Relaxed structures: GaAs

In GaAs, one As atom in 16 was replaced by Si, Ge or Te. All runs used one cell of 32 atoms, in which the atoms and the lattice relaxed.

Ge substituting for As in GaAs (F-43m), 1 in 16, relaxed in PBE:
{"group": "I-43m", "cell": {"a": 11.493}, "sites": [["As", "6b", 0, 0, 0.5], ["As", "24g", 0.0008, 0.2501, 0.2501], ["Ga", "8c", 0.1231, 0.1231, 0.1231], ["Ga", "24g", 0.1248, 0.1248, 0.6255], ["Ge", "2a", 0, 0, 0]]}

Te substituting for As in GaAs (F-43m), 1 in 16, relaxed in PBE:
{"group": "I-43m", "cell": {"a": 11.601}, "sites": [["As", "6b", 0, 0, 0.5], ["As", "24g", 0.0011, 0.2521, 0.7479], ["Ga", "8c", 0.1361, 0.1361, 0.1361], ["Ga", "24g", 0.1238, 0.1238, 0.6243], ["Te", "2a", 0, 0, 0]]}
